Cr2V2O7 (Ima2)

The starting structure is that of Cd2Nb2O7 (Ima2), with Nb replaced by V, and Cd replaced by Cr.

Method
VASP relaxed the atoms and the lattice in PBE+U, with PBE PAW potentials (O, V_pv, Cr_pv), a 520 eV cutoff, Gaussian smearing of 0.05 eV, U = 3.25 eV on V d, U = 3.7 eV on Cr d and 5×5×5 k-points along the computed cell's own vectors. r2SCAN was run once at that geometry, with no U, from the same starting spins. Its potential for Cr has the 3p shell in the core. The spins are collinear and spin–orbit coupling is left out, so no moment has an orbital part. An atom's moment is the part within a sphere round it, so the atoms' moments needn't add up to the cell's. In a test, such moments on V to Ni lay typically 0.2 to 0.4 μB from measured ordered moments. In a test, a search of spin orders like the one below ended with antiparallel spins for three in four known antiferromagnets, and with parallel ones for seven in eight ferromagnets.

Computing times, on virtual CPUs of a shared server
Method | k-points | Work | Runs | Total CPU time
PBE+U (VASP) | 5×5×5 | 1 cell of 22 atoms, relaxed | 5 | 4.1 h
r2SCAN (VASP) | 5×5×5 | 1 cell of 22 atoms, fixed geometry | 1 | 70 min
A total includes any relaxation, mostly from another method's geometry, and further runs for band edges, spin states, other properties or references, whose cells and meshes can differ.

A machine-learned potential finds that the relaxed structure, once disturbed, distorts and gains about 106 meV per atom or more. The PBE+U formation energy is against the pure elements, each relaxed by the same method but with no U on V or Cr. It includes the fitted corrections of Wang et al. (2021) that the Materials Project uses: −0.687 eV for each O, −1.700 eV for each V and −1.999 eV for each Cr. In a test on known compounds, such values lay typically 0.05 eV per atom from measured enthalpies, and over 0.18 in one case of ten. It doesn't show whether the crystal is stable against other compounds.

Structure
The crystal is orthorhombic, Ima2 (No. 46), with a = 6.749 Å, b = 9.860 Å, c = 7.328 Å. These and the sites are of the conventional cell, and the computed one has 22 atoms.

Element | Site | Position | Spin moment in PBE+U (μB) | Spin moment in r2SCAN (μB)
O | 8c | 0.5482, 0.1345, 0.1992 | −0.06 | −0.06
O | 4b | 1/4, 0.1329, 0.4921 | −0.08 | −0.10
O | 4b | 1/4, 0.0592, 0.0329 | −0.06 | −0.04
O | 4b | 1/4, 0.6589, 0.0089 | −0.07 | −0.07
O | 8c | 0.0484, 0.6290, 0.3226 | −0.07 | −0.08
V | 4b | 3/4, 0.2497, 0.2171 | 0.29 | 0.42
V | 4a | 0, 0, 0.9841 | 0.45 | 0.57
Cr | 4b | 1/4, 0.2437, 0.2401 | 3.65 | 3.55
Cr | 4a | 0, 0, 0.4810 | 3.71 | 3.63

Results
Net spin moment of the 22-atom cell: PBE+U gives 16.00 μB, r2SCAN gives 16.00 μB
Formation energy: PBE+U gives −2.134 eV/atom
Volume: PBE+U gives 11.08 Å³ per atom

In PBE+U the state given has parallel spins, and a gap at the computed k-points. Its spins started with sizes of 3 μB on V and 4 μB on Cr. The crystal was first relaxed from a start with parallel spins, and two other patterns of signs were then tried at that geometry. The first state is the one given. The nearest other had antiparallel spins that cancel, and lay 16 meV per atom of Cr or V above it. An order that wasn't tried may lie lower. The relaxation kept the symmetry of the atoms and their starting spins. Any distortions of under 0.02 Å were then averaged out.